Crystal record: WAlS3O (P-1)

This crystal was built from WAlO4 (P21/c) by replacing 75% of the O by S in an ordered pattern.

We optimised the atoms and lattice with plane-wave PBEsol in our DFT code, keeping the symmetry. For comparison we relaxed it with the hybrid HSE06 (our DFT code) and the machine-learned potential PET-OMAD-S.

Computing times, on virtual CPUs of a shared AMD EPYC server
Method | k-points | One run
PBEsol (our DFT code) | 7×7×6 | 2.3 min on 1 CPU
r2SCAN (our DFT code) | 7×7×6 | 2 min on 1 CPU
HSE06 (our DFT code) | 7×7×6 | 2.9 min on 12 CPUs
HSE06 (VASP) | 8×8×6 | not given
PET-OMAD-S | n/a | under 1 s on 1 CPU
One run is the wall time to compute the 12-atom cell from scratch, at fixed geometry with those k-points, plus any analysis of its bands, orbitals and charges, which differs between methods. HSE06 (VASP) takes its exact exchange from every second k-point along each axis.

A machine-learned potential finds that this structure, once disturbed, distorts and gains at least 72 meV per atom. The formation energy's elemental references include the S8 molecule. HSE06 tends to make a metal's bands too wide and its moments too large, so a GGA is often nearer to measurement. The density of states is a broadened average over interpolated bands, and can be 20% or more from the value at the Fermi level itself. A review of the runs doubts the band gap and density of states from HSE06 (our DFT code) and HSE06 (VASP), as a missing or small moment may come from starting with too little spin, or none.

The crystal is triclinic (P-1). Its primitive cell in POSCAR format:
WAlS3O
1.0
6.7081 0.0706 -0.541
0.0615 5.3775 -0.0425
-3.125 -0.075 6.0049
S O Al W
6 2 2 2
Direct
0.1702 0.7569 0.8203
0.8298 0.2431 0.1797
0.3257 0.279 0.1722
0.6743 0.721 0.8278
0.6827 0.7708 0.3223
0.3173 0.2292 0.6777
0.7906 0.1496 0.698
0.2094 0.8504 0.302
0 0.5 0.5
0 0 0
0.5 0.5 0
0.5 0 0.5

Formation energy (eV/atom): PBEsol gives −0.908, HSE06 gives −0.854
Volume per atom (Å³): PBEsol gives 17.29, HSE06 gives 17.91, PET-OMAD-S gives 17.40
Bulk modulus (GPa): PBEsol gives 58, PET-OMAD-S gives 58
Density of states within 0.4 eV of E_F (states/eV per atom): PBEsol gives 0.34, HSE06 gives 0.25
Shear modulus (GPa): PBEsol gives 44, PET-OMAD-S gives 47
Debye temperature from elasticity (K): PBEsol gives 371, PET-OMAD-S gives 384

It has no band gap in PBEsol, and the states at the Fermi level are mainly W d and S p. It has none in HSE06 either.

At 0 K, PBEsol finds it unstable, with imaginary vibration at the zone centre (down to 145i cm⁻¹).